RbAlBiH (R3m)

This crystal was derived from RbInBiH (R3m) by replacing In by Al.

Method
r2SCAN: meta-GGA DFT (VASP), gave the structure
HSE06: hybrid DFT (VASP), relaxed for itself
PBEsol: plane-wave DFT (VASP), relaxed for itself
RPA@r2SCAN: random-phase approximation (VASP), at the r2SCAN geometry

Computing times, on virtual CPUs of a shared Intel Xeon server
Method | k-points | One run
r2SCAN (VASP) | 7×7×7 | not given
PBEsol (VASP) | 7×7×7 | not given
MS2 (GPAW) | 7×7×7 | 4.3 min on 2 CPUs
TASK (GPAW) | 7×7×7 | 2.7 min on 2 CPUs
HSE12s (VASP) | 4×4×4 | not given
HSE06 (VASP) | 4×4×4 | not given
RPA@r2SCAN (VASP) | n/a | not given
One run is the wall time to compute the 4-atom cell from scratch, at fixed geometry with those k-points, plus any analysis of its bands, orbitals and charges, which differs between methods. Semilocal runs correct the energies, forces and stresses of HSE12s (VASP) and HSE06 (VASP) for a coarse k-mesh, and a single run's time leaves them out. The RPA's time for a cell covers about twenty starts of its program, on the primitive cell and several k-meshes, which count as one run.

Spin-orbit coupling is left out of the properties listed below, though the crystal holds Bi. The RPA's numerical error is about 5 meV per atom in a crystal with a clear gap and 15 in one without, or at times three times that, so it doesn't resolve smaller differences. The HSE06 k-mesh is coarse, which can put its gap about 0.05 eV off.

Structure
The crystal is trigonal, R3m (No. 160, hexagonal axes), with a = 4.493 Å, c = 19.964 Å. Its sites are H 3a (0, 0, 0.3939); Rb 3a (0, 0, 0.9980); Al 3a (0, 0, 0.4769); Bi 3a (0, 0, 0.1929). Rb has 3 H at 2.88 Å.

Properties
Property | r2SCAN | HSE06 | PBEsol | RPA@r2SCAN
Band gap (eV) | 1.08 | 1.27 | 0.71 | n/a
Formation energy (eV/atom) | −0.347 | −0.315 | −0.242 | −0.365
Volume per atom (Å³) | 29.08 | 29.16 | 28.35 | n/a
Bulk modulus (GPa) | 25 | n/a | 24 | n/a
Harmonic-mean electron mass (m_e) | 0.082 | 0.084 | 0.061 | n/a
Shear modulus (GPa) | 16 | n/a | 15 | n/a
Debye temperature from elasticity (K) | 197 | n/a | 191 | n/a
Highest TO phonon at Γ (cm⁻¹) | n/a | n/a | 1531 | n/a

In r2SCAN the gap is direct; the valence edge is mainly Bi p; the conduction edge is mainly Al s and Bi s. TASK in the program GPAW disagrees on the band gap, giving 1.98 eV.

Stability
At 0 K, PBEsol finds no imaginary vibration at the zone centre.